Hexagonal Ni6BPb2 from first principles

This crystal was built from Ti6BSi2 (P-62m) by replacing Ti by Ni, then replacing Si by Pb.

Method
We optimised the atoms and lattice with plane-wave PBE, keeping the symmetry. For comparison we relaxed it with the machine-learned potential MACE-MPA-0 and r2SCAN.

Computing times, on virtual CPUs of a shared Intel Xeon (Granite Rapids) server
Method | k-points | One run
PBE | 7×7×12 | 2.7 min on 1 CPU
r2SCAN | 7×7×12 | 2.8 min on 1 CPU
MACE-MPA-0 | n/a | under 1 s on 1 CPU
One run is the wall time to compute the 9-atom cell from scratch, at fixed geometry with those k-points, plus any analysis of its bands, orbitals and charges, which differs between methods.

The density of states is a broadened average over interpolated bands, and can be 20% or more from the value at the Fermi level itself. The properties listed below are for a state with no moment on Ni.

Structure
{"space_group": "P-62m (No. 189)", "abc_angstrom": [6.666, 6.666, 3.197], "angles": [90, 90, 120], "sites": [["B", "1a", 0, 0, 0], ["Pb", "2d", 0.3333, 0.6667, 0.5], ["Ni", "3g", 0, 0.214, 0.5], ["Ni", "3f", 0, 0.673, 0]]}

Stability
At 0 K, MACE-MPA-0 finds no imaginary vibration in a supercell of 18 atoms. In PBE it is unstable against its elements.

Properties
Formation energy (eV/atom): PBE gives 0.062, MACE-MPA-0 gives 0.057, r2SCAN gives 0.076
Volume per atom (Å³): PBE gives 13.67, MACE-MPA-0 gives 13.65, r2SCAN gives 13.19
Bulk modulus (GPa): MACE-MPA-0 gives 99
Density of states at E_F (states/eV per atom): PBE gives 0.55, r2SCAN gives 0.49

It has no band gap in PBE, and the states at the Fermi level are mainly Ni d.